Relaxed structures: Ge9Si

In Ge9Si, one Ge atom in 36 (site 4 of 9) was replaced by As, In or Sb. All runs used one cell of 40 atoms, in which the atoms and the lattice relaxed.

As substituting for Ge (site 4 of 9) in Ge9Si (R3m), 1 in 36, relaxed in LDA:
{"group": "R3m", "cell": {"a": 7.956, "c": 48.338}, "sites": [["As", "3a", 0, 0, 0.7007], ["Ge", "3a", 0, 0, 0.0993], ["Ge", "3a", 0, 0, 0.1499], ["Ge", "3a", 0, 0, 0.3], ["Ge", "3a", 0, 0, 0.3503], ["Ge", "3a", 0, 0, 0.4991], ["Ge", "3a", 0, 0, 0.5495], ["Ge", "3a", 0, 0, 0.9], ["Ge", "3a", 0, 0, 0.9507], ["Ge", "9b", 0.0001, 0.5001, 0.4996], ["Ge", "9b", 0.0003, 0.5002, 0.55], ["Ge", "9b", 0.0004, 0.5002, 0.95], ["Ge", "9b", 0.0005, 0.5003, 0.099], ["Ge", "9b", 0.0016, 0.5008, 0.3], ["Ge", "9b", 0.1669, 0.3338, 0.2329], ["Ge", "9b", 0.1673, 0.3347, 0.483], ["Ge", "9b", 0.1683, 0.3366, 0.0347], ["Ge", "9b", 0.1709, 0.3417, 0.6837], ["Si", "3a", 0, 0, 0.7504], ["Si", "9b", 0.0007, 0.5003, 0.7505]]}

In substituting for Ge (site 4 of 9) in Ge9Si (R3m), 1 in 36, relaxed in LDA:
40
Lattice="-3.9628 6.871 -0.0011 7.9319 0.0036 0.0011 -0.0044 -4.5805 -16.2387" pbc="T T T"
Ge 5.946 -1.134 -16.206
Ge -0.008 2.289 -16.207
Ge 3.97 2.291 -16.206
Ge 0.021 -2.276 -15.431
Ge 3.939 -2.274 -15.431
Ge -1.984 1.146 -15.376
Ge 1.981 1.119 -15.431
Ge 0.012 -2.28 -12.994
Ge 3.947 -2.279 -12.994
Ge 1.981 1.13 -12.994
Ge -1.985 1.146 -12.935
Si 5.946 -3.433 -12.336
Si 1.98 -3.434 -12.178
Si -0.001 0.001 -12.178
Si 3.964 0.002 -12.178
Ge -0.016 0.009 -9.778
Ge 3.976 0.009 -9.778
Ge -1.982 3.423 -9.779
In 1.982 3.439 -9.84
Ge 1.98 -1.143 -8.967
Ge 5.949 -1.078 -8.892
Ge -0.055 2.258 -8.894
Ge 4.024 2.26 -8.892
Ge 1.981 -1.144 -6.535
Ge 5.947 -1.109 -6.48
Ge -0.029 2.275 -6.482
Ge 3.995 2.277 -6.48
Ge 1.983 1.14 -5.697
Ge -0.004 4.585 -5.698
Ge 3.973 4.588 -5.697
Ge 5.949 1.148 -5.582
Ge 1.983 1.136 -3.26
Ge -0.008 4.587 -3.261
Ge 3.976 4.589 -3.26
Ge 5.949 1.148 -3.17
Ge 1.984 3.437 -2.481
Ge 0.012 -0.007 -2.403
Ge 3.954 -0.005 -2.403
Ge -1.981 3.449 -2.404
Ge 1.984 3.437 -0.061

Sb substituting for Ge (site 4 of 9) in Ge9Si (R3m), 1 in 36, relaxed in LDA:
40
Lattice="-3.9992 6.9232 -0.0007 7.9953 -0.0018 0.0007 -0.0006 -4.614 -16.1462" pbc="T T T"
Ge 5.995 -1.15 -16.12
Ge -0.006 2.306 -16.121
Ge 4 2.305 -16.121
Ge 0.003 -2.304 -15.35
Ge 3.992 -2.305 -15.349
Ge 1.997 1.149 -15.35
Ge -2.001 1.155 -15.323
Ge 0.022 -2.294 -12.905
Ge 3.974 -2.295 -12.904
Ge 1.997 1.128 -12.905
Ge -2 1.155 -12.879
Si 5.996 -3.462 -12.282
Si 1.998 -3.466 -12.14
Si -0.006 0.004 -12.14
Si 4.001 0.003 -12.14
Ge 0.02 -0.012 -9.756
Ge 3.975 -0.013 -9.756
Ge -2 3.487 -9.756
Sb 1.998 3.461 -9.712
Ge 1.997 -1.153 -8.896
Ge 5.995 -0.999 -8.844
Ge -0.136 2.231 -8.845
Ge 4.131 2.229 -8.845
Ge 1.998 -1.154 -6.46
Ge 5.996 -1.144 -6.412
Ge -0.01 2.302 -6.413
Ge 4.006 2.301 -6.412
Ge 1.998 1.145 -5.657
Ge -0.009 4.62 -5.658
Ge 4.003 4.619 -5.657
Ge 5.995 1.153 -5.606
Ge 1.999 1.151 -3.216
Ge 5.996 1.152 -3.175
Ge -0.003 4.616 -3.216
Ge 3.998 4.615 -3.216
Ge 0.005 -0.003 -2.413
Ge 3.992 -0.004 -2.412
Ge -2 3.468 -2.413
Ge 1.998 3.461 -2.439
Ge 1.999 3.46 -0.003
